Orthorhombic Tl2BiSbO8 from first principles

This crystal was built from InBiO4 (Cmmm) by replacing 50% of the Bi by Sb in an ordered pattern, then replacing In by Tl.

VASP relaxed the cell in r2SCAN, with PBE PAW potentials (O, Sb, Tl_d, Bi_d), a 520 eV cutoff, Gaussian smearing of 0.02 eV. That geometry also served for the hybrid HSE06 (VASP). A copy was also relaxed with PBEsol (VASP).

Computing times, on virtual CPUs of a shared Intel Xeon server
Method | k-points | One run
r2SCAN (VASP) | 6×6×6 | 3.8 min on 2 CPUs
PBEsol (VASP) | 6×6×6 | 4.5 min on 1 CPU
MS1 (VASP) | 6×6×6 | 2.6 min on 4 CPUs
revTPSS (VASP) | 6×6×6 | 6 min on 2 CPUs
SCAN0 (VASP) | 3×3×3 | 3.5 min on 16 CPUs
HSE06 (VASP) | 3×3×3 | 3 min on 16 CPUs
One run is the wall time to compute the 12-atom cell from scratch, at fixed geometry with those k-points, plus any analysis of its bands, orbitals and charges, which differs between methods.

Spin-orbit coupling is left out of the properties listed below, though the crystal holds Bi, Sb and Tl.

data_Tl2BiSbO8
_symmetry_space_group_name_H-M 'Immm'
_symmetry_Int_Tables_number 71
_cell_length_a 6.628
_cell_length_b 6.901
_cell_length_c 7.23
_cell_angle_alpha 90
_cell_angle_beta 90
_cell_angle_gamma 90
loop_
_atom_site_label
_atom_site_fract_x
_atom_site_fract_y
_atom_site_fract_z
O1 0 0.2875 0
O2 0 0.2043 0.5
O3 0.2358 0 0.1796
Tl1 0.2473 0.5 0
Sb1 0 0 0
Bi1 0.5 0 0

Tl has 6 O at 2.19 to 2.32 Å; Bi has 6 O at 2.04 to 2.18 Å; Sb has 6 O at 1.98 to 2.03 Å.

At 0 K, r2SCAN finds it unstable against strain.

Property | r2SCAN | HSE06 | PBEsol
Band gap (eV) | 0.00 | 0.24 | 0.00
Formation energy (eV/atom) | −1.045 | n/a | −0.980
Volume per atom (Å³) | 13.78 | n/a | 13.83
Highest TO phonon at Γ (cm⁻¹) | n/a | n/a | 659

It has no band gap in r2SCAN. SCAN0 typically makes a semiconductor's gap 0.7 eV too wide. The hybrid SCAN0 in the program VASP disagrees on the band gap, giving 1.06 eV.